Relaxed structures: CdSe

One point defect at a time was put into CdSe: Se vacancy; Cd vacancy. The perfect cell has 36 atoms. Its lattice was held, and the atoms relaxed.

A neutral Se vacancy in CdSe (P63mc), 36-atom cell, relaxed in LDA (VASP):
{"group": "R3m", "cell": {"a": 12.779, "c": 20.88}, "sites": [["Cd", "3a", 0, 0, 0.056], ["Cd", "3a", 0, 0, 0.3911], ["Cd", "3a", 0, 0, 0.6794], ["Cd", "9b", 0.1985, 0.0992, 0.5666], ["Cd", "9b", 0.2185, 0.1093, 0.8825], ["Cd", "9b", 0.222, 0.4441, 0.8899], ["Cd", "18c", 0.001, 0.3314, 0.3912], ["Se", "3a", 0, 0, 0.2663], ["Se", "3a", 0, 0, 0.9299], ["Se", "9b", 0.2069, 0.1035, 0.7553], ["Se", "9b", 0.2192, 0.1096, 0.4384], ["Se", "9b", 0.222, 0.4441, 0.7647], ["Se", "18c", 0.0019, 0.3382, 0.2642]]}

A neutral Cd vacancy in CdSe (P63mc), 36-atom cell, relaxed in LDA (VASP):
{"group": "R3m", "cell": {"a": 12.779, "c": 20.88}, "sites": [["Cd", "3a", 0, 0, 0.0545], ["Cd", "3a", 0, 0, 0.39], ["Cd", "9b", 0.2112, 0.1056, 0.5574], ["Cd", "9b", 0.2218, 0.4436, 0.8887], ["Cd", "9b", 0.2221, 0.4443, 0.5503], ["Cd", "18c", 0.0084, 0.3377, 0.39], ["Se", "3a", 0, 0, 0.2642], ["Se", "3a", 0, 0, 0.6109], ["Se", "3a", 0, 0, 0.9296], ["Se", "9b", 0.2025, 0.1013, 0.7597], ["Se", "9b", 0.2216, 0.4433, 0.0979], ["Se", "9b", 0.2218, 0.4436, 0.7633], ["Se", "18c", 0.0008, 0.335, 0.2635]]}
